Relaxed structures from a DFT study of Hf on W's site in WO3 (P21/c)

They can include metastable forms and reference structures, such as a clean host or a free molecule. Learned potentials proposed many of the starting structures, and made any amorphous part.

A periodic cell (HfO48W15, charge -2), relaxed in r2SCAN:
64
Lattice="0 -10.3897 0 10.5708 0 0.0118 5.0934 -5.1948 7.7434" pbc="T T T"
O 3.957 -6.839 0.041
O 9.254 -6.849 0.034
O 4.005 -1.69 0.024
O 9.246 -1.685 0.03
O 2.453 -10.725 1.588
O 10.158 -10.216 1.627
O 7.641 -10.617 1.717
O 5.002 -10.156 1.692
W 6.531 -9.202 1.67
Hf 1.25 -9.137 1.651
O 2.403 -5.42 1.686
O 7.704 -5.337 1.669
O 5.03 -4.952 1.677
O 10.292 -4.948 1.684
W 1.26 -4.003 1.667
W 6.535 -3.896 1.714
W 3.832 -11.755 2.202
W 9.292 -11.734 2.218
O 8.076 -8.009 2.207
O 5.532 -7.535 2.182
O 10.729 -7.446 2.21
W 3.981 -6.569 2.224
W 9.161 -6.557 2.224
O 2.823 -2.883 2.248
O 8.088 -2.768 2.216
O 10.799 -2.388 2.207
O 5.463 -2.338 2.173
O 2.899 -7.989 2.253
O 6.494 -9.432 3.836
O 11.776 -4.264 3.849
O 3.83 -11.313 3.915
O 9.238 -11.328 3.939
O 11.778 -9.488 3.884
O 3.92 -6.12 3.93
O 9.109 -6.137 3.937
O 6.504 -4.211 3.859
O 4.861 -13.189 5.467
O 7.621 -12.754 5.462
O 12.855 -12.79 5.544
W 6.453 -9.015 5.546
O 10.187 -8.029 5.535
O 7.582 -7.605 5.547
O 12.878 -7.601 5.526
W 6.447 -14.137 5.612
O 10.193 -13.228 5.58
W 11.737 -9.011 5.57
O 4.904 -8.035 5.555
W 11.742 -3.825 5.554
W 9.132 -11.618 6.075
W 14.421 -11.62 6.072
O 5.362 -10.609 6.069
O 10.642 -10.604 6.124
O 7.962 -10.211 6.055
O 13.243 -10.216 6.096
W 9.13 -6.417 6.075
W 14.425 -6.42 6.079
O 5.352 -5.419 6.064
O 10.652 -5.423 6.068
O 7.97 -5.029 6.057
O 13.243 -5.02 6.07
O 6.411 -13.875 7.51
O 11.701 -13.979 7.694
O 6.429 -8.772 7.696
O 11.694 -8.716 7.716

A periodic cell (HfO48W15), relaxed in r2SCAN:
64
Lattice="0 -10.3897 0 10.5708 0 0.0118 5.0934 -5.1948 7.7434" pbc="T T T"
O 3.935 -6.754 0.145
O 9.152 -1.609 0.064
O 2.277 -9.432 0.343
O 2.259 -10.694 1.181
O 7.643 -5.355 1.616
O 10.227 -4.907 1.643
W 1.179 -3.921 1.644
O 7.528 -10.574 1.732
O 4.86 -10.059 1.651
W 6.459 -9.122 1.663
O 2.391 -5.275 1.748
O 5.004 -4.86 1.713
W 6.557 -3.887 1.651
O 10.084 -10.141 1.752
O 10.719 -7.419 1.922
Hf 11.774 -9.067 2.02
W 3.911 -11.702 2.128
O 8.03 -7.973 2.15
W 9.139 -6.533 2.117
O 2.673 -2.639 2.106
O 5.465 -7.48 2.204
O 7.972 -2.751 2.194
O 10.65 -2.354 2.209
O 5.404 -2.303 2.172
W 9.186 -11.654 2.267
W 3.94 -6.461 2.299
O 2.807 -7.83 2.468
O 6.416 -9.383 3.814
O 9.214 -6.219 3.839
O 6.491 -4.226 3.832
O 11.732 -4.152 3.821
O 3.809 -11.326 3.864
O 11.893 -9.663 3.935
O 9.073 -11.382 4.001
O 3.987 -5.982 4.002
O 12.872 -12.771 5.52
W 6.408 -8.98 5.529
O 10.26 -8.09 5.454
O 7.639 -7.663 5.525
O 12.904 -7.6 5.508
W 6.641 -4.041 5.55
W 11.693 -3.768 5.534
O 10.158 -13.188 5.612
O 4.907 -7.944 5.577
O 4.98 -13.285 5.694
W 11.943 -9.13 5.656
O 7.562 -12.9 5.792
O 8.026 -5.171 5.804
W 3.968 -11.804 6.006
O 5.33 -10.609 6.011
W 9.313 -6.617 5.981
O 10.68 -5.423 5.994
O 7.885 -10.237 6.078
O 13.285 -10.218 6.128
W 14.389 -6.354 6.123
O 13.224 -4.966 6.071
W 9.092 -11.58 6.17
O 10.605 -10.592 6.153
O 5.378 -5.371 6.235
O 11.644 -13.931 7.691
O 14.287 -12.023 7.734
O 6.356 -8.744 7.669
O 11.678 -8.682 7.666
O 9.2 -6.888 7.707

A periodic cell (HfO48W15, charge +2), relaxed in r2SCAN:
64
Lattice="0 -10.3897 0 10.5708 0 0.0118 5.0934 -5.1948 7.7434" pbc="T T T"
O 4.146 -1.6 0.045
O 3.808 -6.83 0.054
O 9.386 -6.805 0.061
O 2.837 -9.048 0.955
O 2.491 -10.399 1.421
O 10.108 -10.148 1.531
O 7.631 -5.37 1.5
W 6.537 -9.161 1.639
W 1.205 -3.961 1.633
O 7.597 -10.621 1.69
O 2.338 -5.389 1.692
O 4.972 -4.881 1.665
O 10.206 -4.889 1.75
W 6.659 -3.861 1.666
O 5.001 -10.163 1.776
O 5.486 -7.487 2.049
O 2.686 -2.637 2.002
O 8.069 -7.969 2.075
W 4.049 -6.388 2.09
O 10.687 -2.341 2.145
W 3.982 -11.758 2.207
W 9.245 -11.652 2.186
Hf 11.577 -9.093 2.224
O 2.959 -8.224 2.223
W 9.125 -6.489 2.199
O 8.039 -2.794 2.196
O 10.741 -7.351 2.281
O 5.438 -2.408 2.316
O 6.547 -4.41 3.72
O 6.513 -9.286 3.782
O 3.849 -6.198 3.826
O 11.805 -4.088 3.784
O 3.754 -11.39 3.912
O 9.146 -11.312 3.905
O 8.949 -6.135 3.902
O 11.703 -9.72 4.031
W 6.576 -3.991 5.406
O 10.176 -13.132 5.54
O 7.557 -12.876 5.531
W 6.387 -8.961 5.504
O 4.859 -7.974 5.512
O 12.853 -7.651 5.489
W 11.682 -3.769 5.508
O 4.981 -13.274 5.65
O 12.892 -12.796 5.64
O 10.202 -8.021 5.552
O 7.567 -7.591 5.647
W 11.872 -9.121 5.751
O 5.294 -10.583 5.921
O 10.566 -5.358 5.905
O 7.85 -10.242 5.996
O 13.161 -5.042 5.98
W 14.524 -11.787 6.073
W 9.056 -11.58 6.083
W 9.216 -6.561 6.056
W 14.364 -6.389 6.059
O 5.3 -5.362 6.098
O 7.874 -5.048 6.12
O 13.212 -10.245 6.182
O 10.525 -10.56 6.256
O 11.618 -14.038 7.657
O 6.295 -8.829 7.651
O 11.657 -8.593 7.704
O 14.242 -6.838 7.746

A periodic cell (HfO48W15, charge -1, atomic moments summing to 0.8 μB), relaxed in r2SCAN:
64
Lattice="0 -10.3897 0 10.5708 0 0.0118 5.0934 -5.1948 7.7434" pbc="T T T"
O 3.957 -6.821 0.025
O 9.208 -6.804 0.041
O 9.253 -1.656 0.015
O 3.964 -1.636 0.022
O 2.459 -10.709 1.624
O 10.15 -10.216 1.643
O 5.029 -4.94 1.641
W 6.531 -3.891 1.648
O 7.632 -10.628 1.719
O 4.993 -10.149 1.702
W 6.529 -9.208 1.665
O 2.399 -5.417 1.686
O 7.689 -5.355 1.666
O 10.278 -4.939 1.683
W 1.252 -4.009 1.658
Hf 1.228 -9.141 1.804
O 10.726 -7.441 2.122
O 5.486 -2.336 2.103
W 3.849 -11.771 2.205
W 9.282 -11.75 2.207
O 2.901 -7.985 2.233
O 8.079 -8.011 2.207
O 5.539 -7.522 2.158
W 3.985 -6.567 2.203
W 9.136 -6.548 2.21
O 2.837 -2.882 2.231
O 8.09 -2.795 2.167
O 10.803 -2.381 2.192
O 6.487 -9.412 3.834
O 6.475 -4.213 3.778
O 11.775 -4.241 3.845
O 3.879 -11.38 3.933
O 9.223 -11.363 3.932
O 11.759 -9.482 3.891
O 9.121 -6.151 3.934
O 3.926 -6.132 3.912
O 7.601 -12.767 5.448
O 12.868 -12.778 5.543
W 6.455 -9.004 5.544
O 7.562 -7.577 5.55
O 12.857 -7.579 5.512
W 6.481 -3.787 5.497
O 4.913 -13.224 5.616
O 10.193 -13.229 5.591
W 11.734 -8.983 5.583
O 4.888 -8.042 5.56
O 10.163 -8.022 5.56
W 11.757 -3.813 5.552
O 7.967 -10.206 6.024
O 5.373 -5.422 6.029
O 7.961 -4.979 6.044
O 13.25 -5.013 6.043
W 9.146 -11.61 6.059
W 14.412 -11.592 6.082
O 5.365 -10.611 6.074
O 10.653 -10.601 6.104
O 13.257 -10.181 6.061
W 9.133 -6.412 6.063
W 14.442 -6.412 6.061
O 10.641 -5.42 6.06
O 6.498 -13.959 7.545
O 11.709 -13.992 7.689
O 6.43 -8.779 7.688
O 11.708 -8.719 7.66

A periodic cell (HfO48W15, charge +1, atomic moments summing to 0.8 μB), relaxed in r2SCAN:
64
Lattice="0 -10.3897 0 10.5708 0 0.0118 5.0934 -5.1948 7.7434" pbc="T T T"
O 4.01 -1.664 0.048
O 3.827 -6.881 0.067
O 9.32 -6.808 0.1
O 9.212 -1.624 0.061
O 10.562 -9.491 0.53
O 4.963 -4.98 1.547
O 2.546 -10.664 1.648
O 7.678 -5.346 1.638
O 8.003 -10.453 1.744
O 5.195 -10.248 1.713
W 6.535 -9.049 1.699
O 10.29 -4.881 1.734
W 6.461 -3.999 1.662
W 1.229 -3.863 1.687
O 2.366 -5.399 1.78
O 10.807 -2.174 2.024
Hf 11.942 -9.15 2.147
O 5.488 -7.54 2.065
W 9.069 -11.873 2.237
W 3.914 -11.766 2.236
O 8.076 -7.911 2.243
W 3.861 -6.488 2.191
O 2.824 -2.849 2.233
O 5.507 -2.415 2.19
O 2.923 -8.024 2.329
O 10.748 -7.474 2.34
W 9.227 -6.51 2.27
O 8.069 -2.908 2.346
O 6.522 -9.399 3.814
O 6.428 -4.323 3.765
O 11.726 -4.136 3.834
O 3.883 -11.361 3.943
O 9.235 -11.432 3.937
O 3.962 -6.146 3.901
O 11.656 -9.682 4.018
O 9.082 -6.053 3.963
O 4.876 -13.247 5.547
O 7.552 -12.864 5.539
W 6.542 -9.081 5.541
O 12.872 -7.659 5.503
W 6.39 -3.844 5.452
O 12.891 -12.809 5.593
O 4.904 -8.068 5.614
O 10.179 -7.997 5.569
O 7.583 -7.599 5.563
W 11.824 -3.876 5.569
O 10.212 -13.22 5.677
W 11.675 -8.988 5.704
O 5.35 -10.613 6.049
O 7.933 -10.271 5.979
O 5.347 -5.459 6.013
O 13.22 -5.095 5.96
W 9.172 -11.72 6.108
W 14.401 -11.593 6.133
W 14.474 -6.53 6.071
W 9.073 -6.366 6.113
O 10.595 -5.381 6.07
O 13.217 -10.232 6.159
O 7.87 -5.001 6.17
O 10.57 -10.593 6.259
O 6.164 -14.055 7.741
O 11.787 -14.01 7.711
O 6.467 -8.811 7.703
O 11.711 -8.669 7.703

A periodic cell (HfO48W15, charge +1, atomic moments summing to 0.9 μB), relaxed in r2SCAN:
64
Lattice="0 -10.3897 0 10.5708 0 0.0118 5.0934 -5.1948 7.7434" pbc="T T T"
O 9.274 -6.866 0.018
O 4.085 -1.658 0.013
O 9.166 -1.599 0.026
O 3.889 -6.786 0.095
O 2.573 -9.599 0.58
O 2.366 -10.656 1.396
O 7.663 -5.374 1.492
O 5.031 -4.885 1.647
W 1.188 -3.943 1.645
W 6.576 -3.914 1.605
O 7.575 -10.581 1.726
O 10.121 -10.157 1.661
O 4.916 -10.138 1.696
W 6.478 -9.151 1.662
O 2.397 -5.304 1.735
O 10.23 -4.905 1.666
Hf 11.672 -9.035 2.118
O 10.712 -7.366 2.114
O 8.042 -2.791 2.139
O 2.757 -2.707 2.125
W 4.004 -11.797 2.199
W 9.21 -11.687 2.222
O 8.031 -7.97 2.163
O 5.462 -7.502 2.154
W 3.94 -6.491 2.246
W 9.095 -6.505 2.17
O 10.715 -2.335 2.179
O 5.51 -2.359 2.268
O 2.817 -7.886 2.39
O 6.551 -4.337 3.708
O 6.424 -9.365 3.815
O 11.74 -4.136 3.817
O 9.102 -11.377 3.949
O 3.814 -11.34 3.894
O 9.059 -6.122 3.878
O 11.791 -9.644 3.963
O 3.985 -6.018 3.952
W 6.577 -3.989 5.406
W 6.405 -8.972 5.53
O 10.229 -8.02 5.485
O 7.612 -7.63 5.547
O 12.897 -7.6 5.481
W 11.682 -3.76 5.53
O 4.951 -13.258 5.573
O 10.148 -13.161 5.588
O 12.857 -12.761 5.559
O 4.901 -7.925 5.57
O 7.528 -12.881 5.669
W 11.912 -9.085 5.695
W 14.519 -11.781 6.046
O 5.296 -10.581 6.021
O 7.854 -10.241 6.035
W 9.249 -6.576 6.023
O 10.6 -5.374 5.987
O 7.907 -5.105 5.958
O 13.181 -4.99 6.028
W 9.085 -11.573 6.129
O 13.238 -10.22 6.134
W 14.397 -6.337 6.091
O 10.561 -10.552 6.173
O 5.339 -5.288 6.218
O 11.658 -8.613 7.64
O 11.632 -13.966 7.69
O 6.364 -8.752 7.674

A periodic cell (HfO120W39, charge -2), relaxed in r2SCAN:
160
Lattice="5.0934 -10.3897 7.7434 -10.3788 -5.1948 -7.7494 5.4774 -10.3897 -7.7316" pbc="T T T"
Hf -3.652 -14.328 -13.804
O -1.02 -16.59 -11.551
O -3.707 -14.633 -11.588
O -6.369 -11.327 -11.548
W 1.538 -14.191 -9.95
O 0.01 -18.409 -9.896
O -2.59 -17.995 -9.947
W -3.745 -14.194 -9.894
O -5.276 -13.193 -9.893
O 0.003 -13.204 -9.914
O -2.587 -12.794 -9.912
W -1.063 -21.988 -9.405
O -2.231 -20.581 -9.412
W -1.063 -16.796 -9.406
O -4.829 -15.796 -9.375
O 0.461 -15.807 -9.433
O -2.221 -15.398 -9.4
W -6.357 -11.6 -9.399
W -1.064 -11.596 -9.396
O -4.833 -10.6 -9.429
O 0.464 -10.6 -9.394
O -7.524 -10.2 -9.402
O -2.221 -10.202 -9.443
O 1.525 -19.164 -7.781
O 1.502 -13.971 -7.807
O -3.771 -8.776 -7.818
O -1.127 -22.411 -7.701
O -1.119 -17.212 -7.697
O -3.767 -13.959 -7.711
O 4.145 -12.053 -7.707
O -6.415 -12.025 -7.694
O -1.156 -12.004 -7.69
O -6.395 -6.867 -7.723
O -0.095 -20.544 -6.059
W 1.445 -19.58 -6.072
O 5.192 -15.376 -6.07
W 1.477 -14.321 -6.082
O -5.384 -10.176 -6.091
O 5.056 -10.225 -6.067
O -0.118 -10.136 -6.077
W 1.44 -9.191 -6.077
W -3.885 -9.129 -6.096
O -7.915 -5.526 -6.077
O 2.616 -20.972 -6.034
O -2.665 -15.771 -6.019
O 2.595 -15.777 -6.046
O -0.067 -15.369 -6.037
W -3.838 -14.386 -5.986
O -2.697 -10.554 -6.019
O 2.528 -10.618 -6.013
O -5.339 -5.006 -6.05
O -2.305 -18.351 -5.566
O 0.393 -17.971 -5.563
O 2.937 -13.178 -5.589
O 0.333 -12.758 -5.603
O -2.302 -7.977 -5.56
O -4.89 -7.583 -5.617
O 0.374 -7.556 -5.568
O 3.065 -23.553 -5.506
O 0.337 -23.068 -5.512
W -1.194 -22.147 -5.512
O 2.975 -18.379 -5.539
W 4.104 -16.961 -5.531
W -1.126 -16.949 -5.536
O -2.333 -13.143 -5.494
O -4.94 -12.762 -5.52
O 5.654 -12.809 -5.524
W -6.45 -11.76 -5.529
W -1.192 -11.735 -5.526
W 4.176 -11.735 -5.523
O -7.56 -8.095 -5.516
O 2.95 -7.975 -5.544
W -6.536 -6.587 -5.541
W -1.158 -6.578 -5.531
O 1.411 -19.823 -3.922
O -3.883 -14.607 -3.896
O 1.396 -14.595 -3.913
O 6.673 -14.648 -3.902
O -3.904 -9.412 -3.918
O 1.378 -9.402 -3.914
O -3.895 -4.223 -3.927
O 4.126 -21.722 -3.805
O -1.179 -16.572 -3.82
O 4.077 -16.557 -3.818
O 4.075 -11.389 -3.795
O -6.532 -11.29 -3.836
O -1.158 -11.312 -3.817
O -1.206 -6.168 -3.817
O -5.493 -13.152 -2.273
O -2.75 -12.749 -2.273
W 1.349 -19.392 -2.215
W 6.643 -19.396 -2.193
O -0.173 -18.407 -2.214
O 5.105 -18.4 -2.16
O -2.777 -17.997 -2.203
O 2.508 -17.994 -2.197
O 7.781 -17.982 -2.185
W 1.346 -14.2 -2.203
W 6.641 -14.205 -2.2
O -0.177 -13.196 -2.17
O 5.108 -13.203 -2.167
O 2.503 -12.803 -2.169
W -3.935 -9.002 -2.212
W 1.349 -9.005 -2.203
O -0.178 -8.003 -2.163
O -2.783 -7.598 -2.203
O 2.505 -7.602 -2.188
W 1.354 -3.805 -2.209
O -0.183 -2.821 -2.198
O -2.792 -2.411 -2.218
W -3.938 -14.123 -2.131
O 8.147 -20.594 -1.687
W -1.251 -16.789 -1.674
W 4.032 -16.799 -1.659
O -5.033 -15.804 -1.72
O 0.292 -15.808 -1.682
O 5.556 -15.8 -1.663
O -2.387 -15.402 -1.726
O 2.878 -15.398 -1.697
W -1.252 -11.592 -1.671
W 4.031 -11.607 -1.655
O -5.016 -10.598 -1.677
O 0.284 -10.591 -1.659
O -2.407 -10.188 -1.695
O 2.873 -10.202 -1.703
W -1.261 -6.401 -1.67
O 0.263 -5.403 -1.673
O -2.421 -5.004 -1.701
O -3.964 -13.93 -0.233
O 1.315 -13.975 -0.05
O 6.624 -19.16 -0.043
O 3.958 -17.203 0.049
O 6.588 -13.923 -0.049
O -1.325 -12.006 0.036
O 1.358 -8.737 -0.048
O -1.34 -6.819 0.037
O 1.313 -3.547 -0.039
O 3.947 -12.016 0.055
O -0.261 -10.14 1.647
O 2.434 -15.762 1.691
O 7.688 -15.742 1.659
O 5.022 -15.351 1.69
W 1.244 -14.384 1.662
W 6.539 -14.339 1.659
O 2.407 -10.569 1.696
O 5.006 -10.177 1.71
W 1.263 -9.152 1.66
O 2.375 -5.428 1.651
W 1.251 -4.001 1.66
O 2.791 -13.186 2.197
O 5.465 -12.752 2.196
O 0.232 -12.739 2.159
W -1.317 -11.763 2.218
W 3.917 -11.773 2.214
O 2.777 -7.978 2.225
O 0.172 -7.56 2.16
O 6.51 -14.617 3.83
O 1.195 -9.413 3.827
O 3.856 -11.363 3.921
W 3.847 -11.6 6.072

A periodic cell (HfO120W39), relaxed in r2SCAN:
160
Lattice="5.0934 -10.3897 7.7434 -10.3788 -5.1948 -7.7494 5.4774 -10.3897 -7.7316" pbc="T T T"
Hf -3.706 -14.284 -13.442
O -1.058 -16.515 -11.624
O -6.306 -11.372 -11.567
O -3.669 -14.837 -11.515
O 0.036 -18.408 -9.958
O -2.563 -17.993 -9.964
W 1.577 -14.219 -9.961
O -2.554 -12.816 -9.979
O -5.242 -13.211 -9.929
O 0.04 -13.197 -9.914
W -3.714 -14.187 -9.843
O -2.209 -20.606 -9.514
O 0.483 -15.81 -9.471
O -7.515 -10.22 -9.453
W -1.038 -22.014 -9.4
W -1.043 -16.805 -9.432
O -2.189 -15.408 -9.367
W -6.351 -11.597 -9.42
W -0.999 -11.616 -9.389
O -4.82 -10.613 -9.439
O -2.209 -10.231 -9.426
O -4.828 -15.792 -9.311
O 0.499 -10.6 -9.335
O 1.54 -19.182 -7.801
O 1.542 -13.968 -7.811
O -3.721 -13.926 -7.813
O -3.765 -8.777 -7.802
O -6.353 -6.837 -7.758
O -1.238 -22.333 -7.689
O -1.068 -17.235 -7.728
O 4.119 -12.056 -7.696
O -6.425 -12.002 -7.712
O -1.136 -12.042 -7.692
O -8.06 -5.541 -6.373
O -0.098 -20.511 -6.062
W 1.451 -19.594 -6.092
O -2.667 -15.757 -6.053
O 2.617 -15.79 -6.057
O -0.052 -15.366 -6.069
O 5.216 -15.382 -6.075
W -3.825 -14.378 -6.1
W 1.52 -14.334 -6.09
O -2.689 -10.588 -6.059
O 5.041 -10.191 -6.077
O -5.363 -10.15 -6.054
W -3.815 -9.178 -6.09
W 1.421 -9.203 -6.065
O 2.624 -20.987 -6.028
O 2.517 -10.623 -6.014
O -0.135 -10.162 -6.046
O 0.333 -23.009 -5.73
O 3.007 -18.393 -5.552
O -2.289 -18.342 -5.612
O 0.434 -17.966 -5.587
W -1.077 -16.953 -5.582
O 2.939 -13.171 -5.573
O -4.897 -12.754 -5.645
O 0.351 -12.776 -5.573
O 5.634 -12.797 -5.559
O -2.32 -7.956 -5.574
O -7.618 -7.942 -5.584
O -4.91 -7.559 -5.578
O 0.36 -7.565 -5.564
W -6.425 -6.576 -5.596
W -1.26 -22.122 -5.546
W 4.121 -16.977 -5.532
O -2.328 -13.181 -5.539
W -6.421 -11.765 -5.541
W -1.163 -11.787 -5.506
W 4.172 -11.71 -5.516
O 2.946 -7.989 -5.521
W -1.15 -6.556 -5.544
O 3.047 -23.5 -5.252
O -3.984 -14.566 -3.967
O 1.442 -19.835 -3.925
O -1.124 -16.607 -3.865
O 1.403 -14.61 -3.926
O 6.672 -14.599 -3.928
O -3.86 -9.428 -3.93
O 1.372 -9.431 -3.909
O -3.892 -4.224 -3.939
O 4.205 -21.623 -3.763
O 4.085 -16.564 -3.823
O -6.405 -11.432 -3.812
O -1.233 -11.415 -3.791
O 4.107 -11.367 -3.789
O -1.202 -6.165 -3.831
W 1.414 -19.438 -2.217
W 6.655 -19.392 -2.191
O -0.143 -18.433 -2.214
O 5.131 -18.394 -2.159
O -2.745 -18.038 -2.218
O 2.534 -18.016 -2.197
O 7.832 -18.019 -2.204
W -3.899 -14.32 -2.248
W 1.368 -14.19 -2.223
W 6.666 -14.205 -2.219
O -0.174 -13.211 -2.162
O 5.129 -13.196 -2.156
O 2.521 -12.807 -2.207
W -3.916 -9.018 -2.221
W 1.372 -9.027 -2.199
O -0.161 -8.011 -2.161
O -2.753 -7.63 -2.199
O 2.527 -7.63 -2.211
W 1.355 -3.807 -2.225
O -0.169 -2.804 -2.186
O -2.755 -2.414 -2.233
O -2.781 -12.909 -2.02
O -2.396 -15.495 -1.926
O -5.393 -13.261 -1.95
O 8.176 -20.601 -1.678
W -1.171 -16.861 -1.728
W 4.044 -16.787 -1.667
O 0.299 -15.803 -1.693
O 5.564 -15.792 -1.688
O 2.877 -15.402 -1.704
O -5.011 -10.608 -1.666
O -2.428 -10.259 -1.691
O 2.862 -10.227 -1.7
W -1.23 -6.427 -1.673
O 0.277 -5.411 -1.693
O -2.407 -5.02 -1.721
O -4.984 -15.812 -1.599
W -1.247 -11.634 -1.604
W 4.057 -11.616 -1.642
O 0.254 -10.61 -1.646
O 6.625 -13.954 -0.067
O 1.339 -13.942 -0.053
O 1.361 -8.746 -0.051
O 1.327 -3.584 -0.062
O 6.62 -19.158 -0.025
O 3.971 -17.186 0.044
O -1.309 -6.82 0.037
O -1.306 -12.02 0.109
O 3.924 -12.04 0.06
O -2.94 -14.758 0.454
O -0.304 -15.335 1.641
O 5.03 -10.166 1.633
W 1.248 -3.983 1.649
O 2.404 -15.745 1.691
O 7.677 -15.735 1.717
O 5.021 -15.341 1.676
W 1.239 -14.353 1.651
W 6.527 -14.291 1.654
O 2.432 -10.555 1.714
O -0.246 -10.128 1.66
W 1.26 -9.136 1.66
O 2.434 -5.363 1.725
O 5.473 -12.733 2.149
O 2.79 -13.167 2.225
O 0.226 -12.734 2.187
W 3.902 -11.749 2.211
O 2.799 -7.963 2.206
O 0.209 -7.553 2.171
W -1.316 -11.742 2.281
O 6.484 -14.589 3.807
O 1.206 -9.424 3.836
O 3.931 -11.328 3.918
W 3.837 -11.62 6.093

A periodic cell (HfO120W39, charge +2), relaxed in r2SCAN:
160
Lattice="5.0934 -10.3897 7.7434 -10.3788 -5.1948 -7.7494 5.4774 -10.3897 -7.7316" pbc="T T T"
Hf -3.899 -14.347 -13.303
O -1.026 -16.503 -11.585
O -6.388 -11.361 -11.557
O -3.731 -14.868 -11.464
O 0.048 -18.403 -9.965
W 1.561 -14.223 -9.971
O -2.545 -17.992 -9.933
O -5.26 -13.206 -9.917
O 0.029 -13.229 -9.936
O -2.585 -12.848 -9.932
W -3.762 -14.193 -9.76
O -4.82 -10.601 -9.465
O -2.214 -10.246 -9.468
W -1.043 -21.989 -9.387
O -2.199 -20.596 -9.441
W -1.04 -16.798 -9.397
O 0.497 -15.812 -9.448
W -6.36 -11.57 -9.398
W -1.033 -11.63 -9.43
O -7.508 -10.189 -9.402
O -4.846 -15.806 -9.274
O -2.197 -15.412 -9.331
O 1.517 -19.203 -7.784
O 1.534 -13.969 -7.804
O -3.775 -13.904 -7.788
O -3.747 -8.765 -7.792
O -1.13 -22.36 -7.675
O -1.045 -17.242 -7.697
O 4.115 -12.108 -7.701
O -6.358 -11.97 -7.685
O -1.086 -12.015 -7.718
O -6.311 -6.852 -7.708
O -7.849 -5.221 -6.344
O 5.032 -10.252 -6.172
O 2.579 -21.075 -6.066
W 1.459 -19.635 -6.079
O -2.686 -15.79 -6.109
O 2.61 -15.81 -6.084
O -0.075 -15.361 -6.063
W -3.829 -14.414 -6.079
W 1.518 -14.368 -6.097
O -2.677 -10.623 -6.103
W 1.426 -9.232 -6.069
W -3.641 -9.112 -6.075
O -0.116 -20.511 -6.026
O 5.236 -15.398 -6.041
O 2.511 -10.655 -6.025
O -0.139 -10.165 -6.002
O -5.308 -10.122 -5.992
O 3.165 -23.832 -5.569
O 0.356 -22.997 -5.586
O -2.277 -18.355 -5.605
O 2.999 -18.424 -5.58
O -2.316 -13.211 -5.576
O -4.894 -12.774 -5.557
O 0.366 -12.789 -5.57
O -2.259 -7.967 -5.617
O 2.962 -8.002 -5.567
O -7.667 -7.81 -5.638
O 0.394 -7.567 -5.555
W -1.037 -6.471 -5.552
W -1.277 -22.113 -5.532
O 0.415 -17.968 -5.528
W 4.126 -17.009 -5.541
W -1.051 -16.931 -5.548
O 2.942 -13.206 -5.546
O 5.614 -12.816 -5.525
W -1.15 -11.819 -5.53
W 4.135 -11.772 -5.508
W -6.283 -11.612 -5.546
O -4.888 -7.603 -5.492
W -6.342 -6.578 -5.544
O -3.896 -14.684 -3.99
O 4.025 -21.881 -3.888
O 1.447 -19.819 -3.932
O 1.408 -14.642 -3.938
O 6.742 -14.581 -3.929
O -3.791 -9.424 -3.927
O 1.423 -9.407 -3.91
O -3.865 -4.238 -3.945
O 4.059 -16.583 -3.838
O -1.215 -16.543 -3.842
O -6.444 -11.391 -3.812
O -1.257 -11.442 -3.811
O 4.088 -11.35 -3.802
O -1.191 -6.17 -3.834
W -3.927 -14.311 -2.29
W 1.386 -19.409 -2.226
W 6.665 -19.391 -2.2
O -0.145 -18.394 -2.211
O 5.148 -18.394 -2.193
O -2.752 -18.006 -2.178
O 2.548 -18.024 -2.175
W 1.367 -14.215 -2.236
W 6.665 -14.187 -2.222
O -0.162 -13.221 -2.188
O 5.142 -13.186 -2.186
O 2.53 -12.829 -2.218
W -3.914 -9.009 -2.222
W 1.367 -9.013 -2.199
O -0.155 -8.014 -2.174
O -2.743 -7.623 -2.168
W 1.351 -3.8 -2.217
O -0.16 -2.789 -2.217
O -2.758 -2.42 -2.227
O 7.84 -18.014 -2.149
O -5.396 -13.257 -2.061
O -2.787 -12.914 -2.071
O 2.526 -7.619 -2.146
O 5.565 -21.015 -1.766
O 8.163 -20.615 -1.651
W -1.223 -16.832 -1.665
W 4.061 -16.791 -1.675
O 0.27 -15.796 -1.7
O 5.579 -15.783 -1.723
O 2.878 -15.422 -1.704
W -1.246 -11.631 -1.676
O -4.991 -10.615 -1.704
O 0.257 -10.62 -1.704
O -2.411 -10.257 -1.695
O 2.857 -10.236 -1.671
W -1.235 -6.414 -1.664
O 0.288 -5.407 -1.719
O -2.394 -5.018 -1.702
O -4.996 -15.786 -1.581
O -2.446 -15.439 -1.638
W 4.025 -11.627 -1.625
O 1.369 -13.966 -0.062
O 6.612 -13.923 -0.055
O 1.289 -3.579 -0.057
O 6.573 -19.219 -0.039
O 4.036 -17.18 0.039
O 1.335 -8.773 -0.031
O -1.273 -6.816 0.045
O 3.916 -12.075 0.069
O -1.283 -12.021 0.061
O -2.437 -14.264 0.919
W 1.312 -14.375 1.641
O 5.006 -10.169 1.641
O 2.457 -15.778 1.668
O 7.669 -15.752 1.669
O -0.206 -15.39 1.659
O 5.044 -15.317 1.722
W 6.604 -14.239 1.665
O 2.414 -10.59 1.701
W 1.454 -9.028 1.699
O 2.473 -5.327 1.713
W 1.252 -3.983 1.654
O -0.242 -10.125 1.77
O 0.256 -12.748 2.124
W -1.167 -11.618 2.109
O 2.837 -7.939 2.119
O 2.816 -13.197 2.244
O 5.482 -12.73 2.174
W 3.911 -11.761 2.223
O 0.196 -7.588 2.19
O 6.54 -14.583 3.817
O 1.294 -9.387 3.818
O 3.918 -11.319 3.922
W 3.823 -11.631 6.101
